Relaxed structures: InGa5Al2P8

One point defect at a time was put into InGa5Al2P8: In-on-P antisite (site 6 of 8); Ga vacancy (site 3 of 5); H interstitial. The perfect cell has 32 atoms. Its lattice was held, and the atoms relaxed.

InGa5Al2P8 (Pm), relaxed in r2SCAN:
{"group": "Pm", "cell": {"a": 6.758, "b": 3.899, "c": 12.941, "beta": 100.05}, "sites": [["Al", "1b", 0.7463, 0.5, 0.7451], ["Al", "1b", 0.9999, 0.5, 0.5001], ["Ga", "1a", 0.2526, 0, 0.7478], ["Ga", "1a", 0.4998, 0, 0.4996], ["Ga", "1a", 0.7481, 0, 0.2523], ["Ga", "1b", 0.2545, 0.5, 0.2548], ["Ga", "1b", 0.4996, 0.5, 0.9998], ["In", "1a", 0.0007, 0, 0.0012], ["P", "1a", 0.0664, 0, 0.1989], ["P", "1a", 0.3256, 0, 0.9338], ["P", "1a", 0.5618, 0, 0.6842], ["P", "1a", 0.8116, 0, 0.4387], ["P", "1b", 0.0631, 0.5, 0.6874], ["P", "1b", 0.3142, 0.5, 0.4398], ["P", "1b", 0.5622, 0.5, 0.1874], ["P", "1b", 0.7935, 0.5, 0.929]]}

InGa5Al2P8 (Pm), relaxed in PBEsol:
{"group": "Pm", "cell": {"a": 6.74, "b": 3.89, "c": 12.907, "beta": 100.07}, "sites": [["Al", "1b", 0.7466, 0.5, 0.745], ["Al", "1b", 0.9999, 0.5, 0.5], ["Ga", "1a", 0.2528, 0, 0.748], ["Ga", "1a", 0.4996, 0, 0.4995], ["Ga", "1a", 0.7479, 0, 0.2522], ["Ga", "1b", 0.2544, 0.5, 0.2546], ["Ga", "1b", 0.4993, 0.5, 0.0001], ["In", "1a", 0.0008, 0, 0.0012], ["P", "1a", 0.0663, 0, 0.1987], ["P", "1a", 0.3256, 0, 0.9339], ["P", "1a", 0.5616, 0, 0.6842], ["P", "1a", 0.8112, 0, 0.4386], ["P", "1b", 0.0639, 0.5, 0.6876], ["P", "1b", 0.3143, 0.5, 0.4396], ["P", "1b", 0.5622, 0.5, 0.1875], ["P", "1b", 0.7935, 0.5, 0.9293]]}

A neutral In-on-P antisite (site 6 of 8) in InGa5Al2P8 (Pm), 32-atom cell, relaxed in r2SCAN:
32
Lattice="0 7.797 0 6.7581 -3.8985 -0.0014 -4.5028 0 -12.7416" pbc="T T T"
P -0.048 0 -11.97
P -3.266 1.977 -11.899
P -0.087 3.899 -11.904
P -3.266 5.82 -11.899
Al 3.307 -1.775 -9.603
Ga 0.084 0 -9.647
Al 3.307 1.775 -9.603
Ga -0.001 3.899 -9.551
P 1.116 -1.949 -8.748
In -2.276 0 -8.667
P 1.116 1.949 -8.748
P -2.215 3.899 -8.684
Ga 4.511 0 -6.317
Al 1.125 1.946 -6.342
Al 1.125 5.851 -6.342
Ga 4.482 3.899 -6.183
P 2.262 0 -5.579
P -1.127 1.958 -5.545
P 2.225 3.899 -5.526
P -1.127 5.839 -5.545
Ga 5.62 -1.942 -3.22
Ga 2.271 0 -3.203
Ga 5.62 1.942 -3.22
Ga 2.254 3.899 -3.19
P -0.003 3.899 -2.561
P 0.001 0 -2.523
P 3.382 -1.953 -2.389
P 3.382 1.953 -2.389
In 0.013 3.899 -0.112
Ga 3.399 -1.952 -0.014
In 0.003 0 -0.011
Ga 3.399 1.952 -0.014

A neutral In-on-P antisite (site 6 of 8) in InGa5Al2P8 (Pm), 32-atom cell, relaxed in PBEsol:
32
Lattice="0 7.7795 0 6.7402 -3.8897 -0.0026 -4.4885 0 -12.706" pbc="T T T"
P -0.042 0 -11.94
P -3.254 1.973 -11.87
P -0.085 3.89 -11.873
P -3.254 5.807 -11.87
Al 3.298 -1.769 -9.576
Ga 0.085 0 -9.622
Al 3.298 1.769 -9.576
Ga 0.001 3.89 -9.527
P 1.109 -1.945 -8.724
P 1.109 1.945 -8.724
P -2.202 3.89 -8.653
In -2.271 0 -8.647
Ga 4.501 0 -6.296
Al 1.122 1.942 -6.324
Al 1.122 5.838 -6.324
Ga 4.47 3.89 -6.167
P 2.259 0 -5.561
P -1.125 1.952 -5.529
P 2.221 3.89 -5.511
P -1.125 5.828 -5.529
Ga 5.605 -1.939 -3.209
Ga 2.266 0 -3.192
Ga 5.605 1.939 -3.209
Ga 2.251 3.89 -3.179
P -0.002 3.89 -2.558
P 0.002 0 -2.514
P 3.374 -1.948 -2.384
P 3.374 1.948 -2.384
In 0.015 3.89 -0.116
Ga 3.394 -1.947 -0.017
In 0.004 0 -0.009
Ga 3.394 1.947 -0.017

A neutral Ga vacancy (site 3 of 5) in InGa5Al2P8 (Pm), 32-atom cell, relaxed in r2SCAN:
31
Lattice="0 7.797 0 6.7581 -3.8985 -0.0014 -4.5028 0 -12.7416" pbc="T T T"
P -0.036 0 -11.868
P -0.086 3.899 -11.9
P -3.25 1.948 -11.847
P -3.25 5.849 -11.847
Al 3.389 -1.949 -9.494
Ga -0.019 0 -9.497
Al 3.389 1.949 -9.494
Ga -0.025 3.899 -9.525
P 1.12 -1.958 -8.746
P -2.269 0 -8.704
P 1.12 1.958 -8.746
P -2.26 3.899 -8.72
Ga 4.485 0 -6.362
Al 1.109 1.971 -6.34
Ga 4.418 3.899 -6.319
Al 1.109 5.826 -6.34
P 2.237 0 -5.6
P -1.166 1.939 -5.616
P -1.166 5.858 -5.616
P 2.194 3.899 -5.522
Ga -1.14 1.962 -3.266
Ga -1.14 5.835 -3.266
Ga 2.26 0 -3.235
P 0.065 3.899 -2.618
P -0.008 0 -2.545
P 3.424 -1.882 -2.369
P 3.424 1.882 -2.369
In 0.049 3.899 -0.105
Ga 3.408 -1.932 -0.012
In 0.007 0 -0.029
Ga 3.408 1.932 -0.012

A neutral Ga vacancy (site 3 of 5) in InGa5Al2P8 (Pm), 32-atom cell, relaxed in PBEsol:
31
Lattice="0 7.7795 0 6.7402 -3.8897 -0.0026 -4.4885 0 -12.706" pbc="T T T"
P -0.024 0 -11.851
P -0.082 3.89 -11.87
P -3.236 1.945 -11.823
P -3.236 5.835 -11.823
Al 3.376 -1.944 -9.471
Ga -0.022 0 -9.472
Al 3.376 1.944 -9.471
Ga -0.026 3.89 -9.501
P 1.113 -1.956 -8.715
P -2.269 0 -8.669
P 1.113 1.956 -8.715
P -2.254 3.89 -8.696
Ga 4.469 0 -6.342
Al 1.104 1.973 -6.309
Ga 4.383 3.89 -6.282
Al 1.104 5.806 -6.309
P 2.229 0 -5.579
P -1.171 1.933 -5.595
P -1.171 5.847 -5.595
P 2.171 3.89 -5.418
Ga 2.273 0 -3.214
Ga -1.132 1.971 -3.245
Ga -1.132 5.809 -3.245
P 0.142 3.89 -2.654
P -0.002 0 -2.544
P 3.399 -1.921 -2.385
P 3.399 1.921 -2.385
In 0.06 3.89 -0.137
Ga 3.404 -1.928 -0.032
In 0.008 0 -0.036
Ga 3.404 1.928 -0.032

A neutral H interstitial in InGa5Al2P8 (Pm), 32-atom cell, relaxed in r2SCAN:
33
Lattice="0 7.797 0 6.7581 -3.8985 -0.0014 -4.5028 0 -12.7416" pbc="T T T"
Ga -1.028 1.866 -12.736
H -3.524 3.176 -11.95
P -0.117 3.851 -11.867
P -0.125 -0.121 -11.834
P -3.262 5.936 -11.828
P -3.136 1.831 -11.721
Ga 0.017 -0.073 -9.464
Al 3.396 1.896 -9.48
Ga -0.006 3.842 -9.492
Al 3.433 -2.035 -9.371
P 1.155 -2.023 -8.725
P -2.221 -0.088 -8.691
P 1.14 1.893 -8.743
P -2.245 3.85 -8.711
Al 1.142 1.896 -6.359
Ga -2.241 3.858 -6.355
Ga -2.233 7.743 -6.35
Al 1.149 5.785 -6.348
P 2.274 -0.055 -5.587
P -1.121 1.904 -5.617
P 2.284 3.837 -5.586
P -1.113 5.799 -5.613
Ga -1.15 1.876 -3.276
Ga -1.129 5.79 -3.277
Ga 2.291 -0.05 -3.221
Ga 2.328 3.829 -3.223
P 0.012 -0.052 -2.556
P 0.035 3.818 -2.631
P 3.394 -2.004 -2.393
P 3.415 1.879 -2.377
In 6.435 0.518 -0.273
In 6.689 -3.82 -0.059
Ga 3.364 5.769 -0.014

A neutral H interstitial in InGa5Al2P8 (Pm), 32-atom cell, relaxed in PBEsol:
33
Lattice="0 7.7795 0 6.7402 -3.8897 -0.0026 -4.4885 0 -12.706" pbc="T T T"
P -0.118 -0.113 -11.809
H -3.391 3.237 -11.779
P -0.137 3.857 -11.836
P -3.291 5.935 -11.819
P -3.117 1.816 -11.68
Al 3.374 1.885 -9.46
Ga -0.012 3.834 -9.463
Ga 0.026 -0.067 -9.435
Al 3.426 -2.055 -9.325
P 1.146 -2.021 -8.708
P -2.205 -0.112 -8.661
P 1.13 1.896 -8.726
P -2.245 3.837 -8.693
Al 1.134 1.895 -6.349
Ga -2.239 3.85 -6.341
Al 1.142 5.77 -6.332
Ga -2.223 7.715 -6.319
P 2.264 -0.051 -5.586
P -1.123 1.9 -5.614
P 2.278 3.826 -5.579
P -1.109 5.778 -5.592
Ga -1.158 1.88 -3.276
Ga -1.134 5.79 -3.263
Ga 2.284 -0.044 -3.227
Ga 2.327 3.833 -3.222
P 0.009 -0.038 -2.563
P 0.032 3.819 -2.638
P 3.381 -1.988 -2.396
P 3.4 1.882 -2.379
In 6.488 0.364 -0.244
In 6.64 -3.787 -0.081
Ga 3.468 1.865 -0.009
Ga 3.334 5.771 -0.034
